Relaxed structures: MgCd4S5

One point defect at a time was put into MgCd4S5: S vacancy (site 2 of 3); Cd interstitial. The perfect cell has 30 atoms. Its lattice was held, and the atoms relaxed.

A neutral S vacancy (site 2 of 3) in MgCd4S5 (I-4m2), 30-atom cell, relaxed in PBEsol:
{"group": "F222", "cell": {"a": 5.799, "b": 17.398, "c": 28.838}, "sites": [["Cd", "8g", 0, 0, 0.2008], ["Cd", "8g", 0, 0, 0.3972], ["Cd", "16k", 0.0072, 0.1672, 0.8989], ["Cd", "16k", 0.0393, 0.1813, 0.2904], ["Mg", "4a", 0, 0, 0], ["Mg", "8f", 0, 0.1663, 0.5], ["S", "8h", 0.25, 0.25, 0.0487], ["S", "8h", 0.25, 0.25, 0.6555], ["S", "8i", 0.25, 0.0903, 0.75], ["S", "16k", 0.2459, 0.0884, 0.3465], ["S", "16k", 0.2483, 0.0824, 0.5489]]}

A neutral S vacancy (site 2 of 3) in MgCd4S5 (I-4m2), 30-atom cell, relaxed in r2SCAN:
{"group": "F222", "cell": {"a": 5.839, "b": 17.518, "c": 29.11}, "sites": [["Cd", "8g", 0, 0, 0.2006], ["Cd", "8g", 0, 0, 0.398], ["Cd", "16k", 0.0068, 0.1672, 0.8996], ["Cd", "16k", 0.0382, 0.1809, 0.291], ["Mg", "4a", 0, 0, 0], ["Mg", "8f", 0, 0.1663, 0.5], ["S", "8h", 0.25, 0.25, 0.0478], ["S", "8h", 0.25, 0.25, 0.6549], ["S", "8i", 0.25, 0.0901, 0.75], ["S", "16k", 0.2461, 0.0882, 0.3471], ["S", "16k", 0.2485, 0.0825, 0.548]]}

A neutral Cd interstitial in MgCd4S5 (I-4m2), 30-atom cell, relaxed in PBEsol:
31
Lattice="-4.1008 -4.1008 0 8.2016 -4.1008 0 -2.0504 -2.0504 14.4189" pbc="T T T"
S 6.151 -4.101 1.117
S -2.052 -4.067 1.184
S 2.054 -4.133 1.185
Cd 2.086 -6.261 2.616
Cd 6.121 -6.042 2.617
Cd -2.055 -4.67 3.646
Cd 2.052 -3.547 3.655
S 4.105 -6.156 4.178
S 0.108 -6.134 4.24
S -0.108 -2.057 4.243
Cd 4.08 -4.143 5.745
Cd 4.113 -8.158 5.753
Cd 0.005 -4.098 5.878
S 2.045 -8.2 7.168
S -2.069 -4.11 7.282
S 2.071 -4.091 7.292
Cd 2.044 -6.183 8.672
Cd -2.05 -6.148 8.742
Cd 6.155 -6.121 8.667
S 0.019 -6.159 10.129
S 4.101 -6.152 10.097
S -4.122 -6.141 10.126
Cd -0.008 -8.217 11.556
Cd 4.109 -8.188 11.557
Cd 0 -4.099 11.552
S 2.05 -8.202 12.98
S -2.045 -4.116 12.989
S 2.046 -4.086 12.988
Mg -2.048 -6.152 14.33
Mg 2.012 -6.142 14.271
Mg -2.013 -2.059 14.271
